Relaxed structures: CaCuO2

One point defect at a time was put into CaCuO2: Ca vacancy; Cu vacancy. The perfect cell has 32 atoms. Its lattice was held, and the atoms relaxed.

CaCuO2 (Cmcm), relaxed in r2SCAN:
{"group": "Cmcm", "cell": {"a": 3.31, "b": 15.686, "c": 3.839}, "sites": [["Ca", "4c", 0, 0.1712, 0.75], ["Cu", "4c", 0, 0.4377, 0.75], ["O", "4c", 0, 0.3171, 0.75], ["O", "4c", 0, 0.4407, 0.25]]}

CaCuO2 (Cmcm), relaxed in r2SCAN+D3(BJ)-ATM:
{"group": "Cmcm", "cell": {"a": 3.285, "b": 15.669, "c": 3.828}, "sites": [["Ca", "4c", 0, 0.1713, 0.75], ["Cu", "4c", 0, 0.4376, 0.75], ["O", "4c", 0, 0.3171, 0.75], ["O", "4c", 0, 0.4407, 0.25]]}

A neutral Ca vacancy in CaCuO2 (Cmcm), 32-atom cell, relaxed in r2SCAN:
31
Lattice="6.62 0 3.8394 6.62 0 -3.8394 1.655 7.8431 -3.8394" pbc="T T T"
Ca 6.727 2.691 -4.799
O 6.662 4.997 -4.799
O 9.923 5.104 -4.799
Cu 6.648 6.847 -4.799
Cu 9.948 6.916 -4.799
O 5.074 2.839 -3.043
Cu 4.922 1.007 -2.874
Cu 8.324 1.04 -2.893
Ca 8.304 5.085 -2.938
Ca 11.558 5.076 -2.927
O 6.598 6.939 -2.885
O 13.218 6.939 -2.874
O 3.34 6.977 -2.877
O 9.96 6.977 -2.882
Ca 1.684 5.085 -2.821
Ca 4.938 5.076 -2.832
O 8.156 2.866 -2.733
O 1.571 0.872 -0.96
O 5.047 0.854 -0.96
O 8.325 0.924 -0.96
O 11.542 0.851 -0.96
Ca 6.508 2.687 -0.96
Ca 9.937 2.714 -0.96
O 6.568 4.988 -0.96
O 9.932 5.006 -0.96
Cu 6.602 6.833 -0.96
Cu 9.901 6.863 -0.96
O 8.156 2.866 0.814
Cu 4.922 1.007 0.954
Cu 8.324 1.04 0.974
O 5.074 2.839 1.123

A neutral Ca vacancy in CaCuO2 (Cmcm), 32-atom cell, relaxed in PBEsol:
31
Lattice="6.5978 0 3.8318 6.5978 0 -3.8318 1.6495 7.791 -3.8318" pbc="T T T"
Ca 6.696 2.668 -4.79
O 6.647 4.951 -4.79
O 9.888 5.057 -4.79
Cu 6.633 6.794 -4.79
Cu 9.909 6.866 -4.79
O 5.054 2.831 -3.042
Cu 4.897 1.007 -2.866
Cu 8.305 1.039 -2.889
Ca 11.52 5.047 -2.925
Ca 8.276 5.053 -2.937
O 3.335 6.929 -2.873
O 6.573 6.892 -2.879
O 9.932 6.929 -2.875
O 13.171 6.892 -2.869
Ca 4.922 5.047 -2.823
Ca 1.679 5.053 -2.811
O 8.129 2.857 -2.724
O 5.027 0.849 -0.958
O 11.511 0.848 -0.958
O 1.567 0.864 -0.958
O 8.291 0.924 -0.958
Ca 6.493 2.664 -0.958
Ca 9.904 2.699 -0.958
O 6.539 4.944 -0.958
O 9.896 4.962 -0.958
Cu 6.586 6.782 -0.958
Cu 9.859 6.809 -0.958
O 8.129 2.857 0.808
Cu 4.897 1.007 0.951
Cu 8.305 1.039 0.974
O 5.054 2.831 1.127

A neutral Ca vacancy in CaCuO2 (Cmcm), 32-atom cell, relaxed in r2SCAN+D3(BJ)-ATM:
31
Lattice="6.5695 0 3.8282 6.5695 0 -3.8282 1.6424 7.8346 -3.8282" pbc="T T T"
Ca 6.683 2.689 -4.785
O 6.605 4.99 -4.785
O 9.848 5.094 -4.785
Cu 6.593 6.839 -4.785
Cu 9.87 6.906 -4.785
O 5.032 2.837 -3.031
Cu 4.878 1.006 -2.865
Cu 8.267 1.039 -2.885
Ca 8.24 5.08 -2.926
Ca 11.469 5.07 -2.917
O 6.546 6.931 -2.876
O 13.116 6.931 -2.866
O 3.315 6.969 -2.869
O 9.884 6.969 -2.873
Ca 1.67 5.08 -2.816
Ca 4.9 5.07 -2.825
O 8.099 2.864 -2.727
O 1.57 0.872 -0.957
O 4.998 0.853 -0.957
O 8.258 0.922 -0.957
O 11.456 0.852 -0.957
Ca 6.451 2.684 -0.957
Ca 9.86 2.714 -0.957
O 6.525 4.982 -0.957
O 9.855 5.001 -0.957
Cu 6.554 6.827 -0.957
Cu 9.828 6.856 -0.957
O 8.099 2.864 0.813
Cu 4.878 1.006 0.951
Cu 8.267 1.039 0.971
O 5.032 2.837 1.117

A neutral Cu vacancy in CaCuO2 (Cmcm), 32-atom cell, relaxed in r2SCAN:
31
Lattice="6.62 0 3.8394 6.62 0 -3.8394 1.655 7.8431 -3.8394" pbc="T T T"
Ca 6.618 2.717 -4.799
O 9.934 4.803 -4.799
O 6.655 5.006 -4.799
Cu 6.577 6.86 -4.799
Ca 8.346 5.183 -3.047
Ca 11.512 5.199 -3.046
O 3.297 6.917 -2.997
Cu 4.988 0.996 -2.883
O 8.258 2.818 -2.934
O 4.978 2.86 -2.901
O 6.627 6.947 -2.88
O 13.247 6.947 -2.88
Cu 8.254 0.93 -2.812
O 9.917 6.917 -2.762
Ca 1.726 5.183 -2.712
Ca 4.892 5.199 -2.713
O 1.616 0.843 -0.96
O 4.963 0.904 -0.96
O 11.628 0.907 -0.96
O 8.29 1.113 -0.96
Ca 3.285 2.616 -0.96
Ca 6.642 2.724 -0.96
Ca 9.933 2.718 -0.96
O 6.596 5.007 -0.96
O 9.917 5.016 -0.96
Cu 9.908 6.845 -0.96
Cu 6.687 6.86 -0.96
Cu 8.254 0.93 0.893
Cu 4.988 0.996 0.963
O 8.258 2.818 1.014
O 4.978 2.86 0.981

A neutral Cu vacancy in CaCuO2 (Cmcm), 32-atom cell, relaxed in PBEsol:
31
Lattice="6.5978 0 3.8318 6.5978 0 -3.8318 1.6495 7.791 -3.8318" pbc="T T T"
Ca 6.598 2.696 -4.79
O 9.901 4.776 -4.79
O 6.642 4.963 -4.79
Cu 6.547 6.808 -4.79
Ca 8.318 5.144 -3.046
Ca 11.473 5.164 -3.044
O 3.284 6.865 -2.985
Cu 4.973 0.994 -2.877
O 8.23 2.806 -2.939
O 4.962 2.851 -2.894
O 6.605 6.898 -2.874
O 13.203 6.898 -2.874
Cu 8.225 0.925 -2.806
O 9.882 6.865 -2.763
Ca 1.72 5.144 -2.702
Ca 4.875 5.164 -2.703
O 1.609 0.841 -0.958
O 4.946 0.899 -0.958
O 11.592 0.903 -0.958
O 8.264 1.136 -0.958
Ca 3.272 2.597 -0.958
Ca 6.617 2.708 -0.958
Ca 9.906 2.702 -0.958
O 6.564 4.966 -0.958
O 9.882 4.966 -0.958
Cu 6.674 6.809 -0.958
Cu 9.872 6.791 -0.958
Cu 8.225 0.925 0.89
Cu 4.973 0.994 0.961
O 8.23 2.806 1.023
O 4.962 2.851 0.978

A neutral Cu vacancy in CaCuO2 (Cmcm), 32-atom cell, relaxed in r2SCAN+D3(BJ)-ATM:
31
Lattice="6.5695 0 3.8282 6.5695 0 -3.8282 1.6424 7.8346 -3.8282" pbc="T T T"
Ca 6.567 2.715 -4.785
O 9.857 4.801 -4.785
O 6.592 4.999 -4.785
Cu 6.524 6.853 -4.785
Ca 8.279 5.175 -3.035
Ca 11.427 5.192 -3.033
O 3.272 6.909 -2.985
Cu 4.949 0.995 -2.874
O 8.196 2.816 -2.922
O 4.94 2.859 -2.891
O 6.576 6.939 -2.871
O 13.146 6.939 -2.871
Cu 8.192 0.928 -2.804
O 9.842 6.909 -2.757
Ca 1.709 5.175 -2.708
Ca 4.858 5.192 -2.709
O 1.603 0.843 -0.957
O 4.927 0.904 -0.957
O 11.538 0.909 -0.957
O 8.228 1.104 -0.957
Ca 3.262 2.617 -0.957
Ca 6.591 2.722 -0.957
Ca 9.856 2.716 -0.957
O 6.557 5.001 -0.957
O 9.842 5.01 -0.957
Cu 9.832 6.837 -0.957
Cu 6.638 6.854 -0.957
Cu 8.192 0.928 0.89
Cu 4.949 0.995 0.96
O 8.196 2.816 1.008
O 4.94 2.859 0.977
